Trigonal Ni2Bi3 from first principles

This crystal was built from Ni2In3 (P-3m1) by replacing In by Bi.

Structure relaxed by PBE in the program VASP. Relaxed separately: the machine-learned potential PET-OMat-S.

Computing times, on virtual CPUs of a shared server
Method | k-points | One run
PBE (VASP) | 9×9×6 | 85 s on 1 CPU
r2SCAN (VASP) | 9×9×6 | 4.2 min on 2 CPUs
PET-OMat-S | n/a | under 1 s on 1 CPU
One run is the wall time to compute the 5-atom cell from scratch, at fixed geometry with those k-points, plus any analysis of its bands, orbitals and charges, which differs between methods.

The cell's proportions changed by 29% as it relaxed. The density of states is a broadened average over interpolated bands, and can be 20% or more from the value at the Fermi level itself. The properties listed below are for a state with no moment on Ni.

The crystal is trigonal (P-3m1). Its primitive cell in POSCAR format:
Ni2Bi3
1.0
4.4144 0 0
-2.2072 3.823 0
0 0 6.8791
Ni Bi
2 3
Direct
0.6667 0.3333 0.7786
0.3333 0.6667 0.2214
0.6667 0.3333 0.3411
0.3333 0.6667 0.6589
0 0 0

At 0 K, PET-OMat-S finds a vibration that is very soft or unstable. In PBE it is unstable against its elements.

Formation energy (eV/atom): PBE gives 0.127, PET-OMat-S gives 0.150
Volume per atom (Å³): PBE gives 23.22, PET-OMat-S gives 23.11
Bulk modulus (GPa): PET-OMat-S gives 61
Density of states at E_F (states/eV per atom): PBE gives 0.65

It has no band gap in PBE, and the states at the Fermi level are mainly Ni d and Bi p.